Relaxed structures: V3PdCu

One point defect at a time was put into V3PdCu: Cu vacancy; Pd vacancy; Cu-on-Pd antisite. The perfect cell has 25 atoms. Its lattice was held, and the atoms relaxed.

A neutral Cu vacancy in V3PdCu (I4mm), 25-atom cell, relaxed in r2SCAN:
{"group": "I4", "cell": {"a": 6.748, "c": 14.475}, "sites": [["Cu", "8c", 0.0897, 0.6948, 0.8992], ["Pd", "2a", 0, 0, 0.0022], ["Pd", "8c", 0.1018, 0.7132, 0.5012], ["V", "2a", 0, 0, 0.2045], ["V", "2a", 0, 0, 0.6124], ["V", "2a", 0, 0, 0.8028], ["V", "8c", 0.0967, 0.6952, 0.1072], ["V", "8c", 0.0984, 0.6994, 0.709], ["V", "8c", 0.0997, 0.7189, 0.306]]}

A neutral Cu vacancy in V3PdCu (I4mm), 25-atom cell, relaxed in PBEsol:
{"group": "I4", "cell": {"a": 6.704, "c": 14.397}, "sites": [["Cu", "8c", 0.0889, 0.6941, 0.2992], ["Pd", "2a", 0, 0, 0.402], ["Pd", "8c", 0.1019, 0.7148, 0.901], ["V", "2a", 0, 0, 0.0133], ["V", "2a", 0, 0, 0.2027], ["V", "2a", 0, 0, 0.6038], ["V", "8c", 0.0964, 0.6949, 0.5076], ["V", "8c", 0.0981, 0.6994, 0.1091], ["V", "8c", 0.0996, 0.7199, 0.7057]]}

A neutral Pd vacancy in V3PdCu (I4mm), 25-atom cell, relaxed in r2SCAN:
{"group": "I4", "cell": {"a": 6.748, "c": 14.475}, "sites": [["Cu", "2a", 0, 0, 0.9982], ["Cu", "8c", 0.097, 0.7279, 0.5046], ["Pd", "8c", 0.0888, 0.6967, 0.1021], ["V", "2a", 0, 0, 0.2069], ["V", "2a", 0, 0, 0.395], ["V", "2a", 0, 0, 0.8088], ["V", "8c", 0.0945, 0.693, 0.9053], ["V", "8c", 0.0975, 0.7128, 0.7065], ["V", "8c", 0.0997, 0.6995, 0.3064]]}

A neutral Pd vacancy in V3PdCu (I4mm), 25-atom cell, relaxed in PBEsol:
{"group": "I4", "cell": {"a": 6.704, "c": 14.397}, "sites": [["Cu", "2a", 0, 0, 0.198], ["Cu", "8c", 0.0964, 0.7306, 0.7052], ["Pd", "8c", 0.087, 0.6967, 0.3019], ["V", "2a", 0, 0, 0.0093], ["V", "2a", 0, 0, 0.407], ["V", "2a", 0, 0, 0.594], ["V", "8c", 0.0943, 0.6923, 0.105], ["V", "8c", 0.0976, 0.714, 0.9066], ["V", "8c", 0.0996, 0.6992, 0.506]]}

A neutral Cu-on-Pd antisite in V3PdCu (I4mm), 25-atom cell, relaxed in r2SCAN:
{"group": "I4", "cell": {"a": 6.748, "c": 14.475}, "sites": [["Cu", "2a", 0, 0, 0.6026], ["Cu", "2a", 0, 0, 0.9987], ["Cu", "8c", 0.0982, 0.7119, 0.5015], ["Pd", "8c", 0.0969, 0.6985, 0.1033], ["V", "2a", 0, 0, 0.2082], ["V", "2a", 0, 0, 0.4005], ["V", "2a", 0, 0, 0.8053], ["V", "8c", 0.0968, 0.698, 0.9038], ["V", "8c", 0.0999, 0.7025, 0.7077], ["V", "8c", 0.1002, 0.7001, 0.3077]]}

A neutral Cu-on-Pd antisite in V3PdCu (I4mm), 25-atom cell, relaxed in PBEsol:
{"group": "I4", "cell": {"a": 6.704, "c": 14.397}, "sites": [["Cu", "2a", 0, 0, 0.1985], ["Cu", "2a", 0, 0, 0.803], ["Cu", "8c", 0.0982, 0.7124, 0.7015], ["Pd", "8c", 0.096, 0.6985, 0.3033], ["V", "2a", 0, 0, 0.0056], ["V", "2a", 0, 0, 0.4087], ["V", "2a", 0, 0, 0.5997], ["V", "8c", 0.0968, 0.6979, 0.1034], ["V", "8c", 0.0999, 0.7029, 0.9083], ["V", "8c", 0.1002, 0.7, 0.5075]]}
